SrCaTiO4 (Cmcm)

SrCaTiO4 was built from Ca2GeO4 (I4/mmm) by replacing 50% of the Ca by Sr in an ordered pattern, then replacing Ge by Ti.

Method
r2SCAN: meta-GGA DFT (VASP), gave the structure
HSE06: hybrid DFT (VASP), at the r2SCAN geometry
PBEsol: plane-wave DFT (VASP), relaxed for itself

Computing times, on virtual CPUs of a shared AMD EPYC server
Method | k-points | One run
r2SCAN (VASP) | 5×5×5 | 5.7 min on 1 CPU
PBEsol (VASP) | 5×5×5 | 3.7 min on 1 CPU
mBJ (VASP) | 5×5×5 | 18 min on 2 CPUs
DD-r2SCANH (VASP) | 3×3×3 | 8.5 min on 16 CPUs
HSE06 (VASP) | 3×3×3 | 9.4 min on 16 CPUs
One run is the wall time to compute the 14-atom cell from scratch, at fixed geometry with those k-points, plus any analysis of its bands, orbitals and charges, which differs between methods. One run of DD-r2SCANH (VASP) leaves out the run for its permittivity. Semilocal runs correct the energies, forces and stresses of HSE06 (VASP) for a coarse k-mesh, and a single run's time leaves them out.

A machine-learned potential finds that this structure, once disturbed, distorts and gains at least 6 meV per atom. The HSE06 k-mesh is coarse, which can put its gap about 0.05 eV off.

Structure
The crystal is orthorhombic (Cmcm). Its primitive cell in fractional coordinates:
a, b, c = 5.459, 5.457, 6.722 Å; α, β, γ = 113.95°, 90°, 90°
O 0.75 0.25 0
O 0.25 0.75 0
O 0.25 0.25 0
O 0.75 0.75 0
O 0 0.1577 0.3155
O 0.5 0.6655 0.3311
O 0.5 0.3423 0.6845
O 0 0.8345 0.6689
Sr 0 0.3532 0.7064
Sr 0.5 0.1468 0.2936
Ca 0.5 0.8548 0.7095
Ca 0 0.6452 0.2905
Ti 0 0.9992 0.9984
Ti 0.5 0.5008 0.0016

Ti has 6 O at 1.93 to 2.02 Å.

Properties
Property | r2SCAN | HSE06 | PBEsol
Band gap (eV) | 2.41 | 3.47 | 1.94
Formation energy (eV/atom) | −3.374 | n/a | −3.173
Volume per atom (Å³) | 13.07 | n/a | 12.87
Bulk modulus (GPa) | 147 | n/a | 145
Long-wavelength refractive index | n/a | n/a | 2.26
Shear modulus (GPa) | 81 | n/a | 64

In r2SCAN the gap is direct; the valence edge is mainly O p; the conduction edge is mainly Ti d.

Stability
At 0 K, PBEsol finds it unstable, with imaginary vibration at the zone centre (down to 118i cm⁻¹).